Computed properties of In4BiAs2 (P1)

In4BiAs2 was modelled from Sn4SbAs2 (I-42m) by rearranging the As and Sb atoms into a pattern of space group P1, then replacing Sb by Bi, then replacing Sn by In.

How was it computed?
The geometry is from PBEsol (our DFT code, 420 eV cutoff). Values from the machine-learned potential PET-OMat-S follow a separate relaxation.

Computing times, on virtual CPUs of a shared AMD EPYC server
Method | k-points | One run
PBEsol (our DFT code) | 4×5×4 | 2.2 min on 2 CPUs
r2SCAN (VASP) | 4×5×4 | not given
HSE06 (VASP) | 3×3×2 | not given
PET-OMat-S | n/a | under 1 s on 1 CPU
One run is the wall time to compute the 14-atom cell from scratch, at fixed geometry with those k-points, plus any analysis of its bands, orbitals and charges, which differs between methods.

The cell's proportions changed by 36% as it relaxed.

What does the calculation predict?
Property | PBEsol | PET-OMat-S
Formation energy (eV/atom) | 0.018 | 0.001
Volume per atom (Å³) | 27.87 | 29.87
Bulk modulus (GPa) | n/a | 30

It has no band gap in PBEsol.

What is known of its stability?
At 0 K, PET-OMat-S finds no imaginary vibration in a supercell of 28 atoms.

Where are the atoms?
Triclinic, P1 (No. 1), with a = 6.689 Å, b = 7.133 Å, c = 8.681 Å, α = 99.4°, β = 101.4°, γ = 100.9°
As (0.925, 0.446, 0.700), (0.527, 0.932, 0.260), (0.398, 0.978, 0.745), (0.972, 0.015, 0.034)
Bi (0.072, 0.558, 0.293), (0.540, 0.497, 0.486)
In (0.871, 0.630, 0.976), (0.318, 0.093, 0.460), (0.805, 0.090, 0.760), (0.482, 0.550, 0.114), (0.373, 0.126, 0.040), (0.951, 0.833, 0.541), (0.356, 0.595, 0.768), (0.909, 0.158, 0.324)